Tetragonal Na2Mn2PAs from first principles

The starting structure is that of NaMnP (P4/nmm), with half of the P replaced by As in one ordered arrangement.

How was it computed?
The geometry is from PBEsol (VASP, 500 eV cutoff) under symmetry constraints. Single-point runs followed with r2SCAN (GPAW).

Computing times, on virtual CPUs of a shared server
Method | k-points | One run
PBEsol (VASP) | 10×10×6 | not given
r2SCAN (GPAW) | 10×10×6 | 7.1 min on 4 CPUs
One run is the wall time to compute the 6-atom cell from scratch, at fixed geometry with those k-points, plus any analysis of its bands, orbitals and charges, which differs between methods.

The density of states is a broadened average over interpolated bands, and can be 20% or more from the value at the Fermi level itself. The formation energy's elemental references include antiferromagnetic fcc Mn and orthorhombic P. The spins were started parallel.

What does the calculation predict?
Method | Formation energy (eV/atom) | Spin moment per atom (μB) | Volume per atom (Å³) | Density of states within 0.4 eV of E_F (states/eV per atom)
PBEsol | −0.372 | 0.48 | 16.79 | 0.59
r2SCAN | n/a | 0.76 | n/a | 0.53

It has no band gap in PBEsol, and the states at the Fermi level are mainly Mn d.

What is known of its stability?
In PBEsol an antiparallel order lies 116 meV per Mn atom lower and has a gap of 0.10 eV.

Where are the atoms?
The crystal is tetragonal (P4mm). Its primitive cell in POSCAR format:
Na2Mn2PAs
1.0
3.7553 0 0
0 -3.7553 0
0 0 -7.1426
Na P Mn As
2 1 2 1
Direct
0.5 0.5 0.3587
0 0 0.6487
0.5 0.5 0.8118
0.5 0 0.9916
0 0.5 0.9916
0 0 0.1975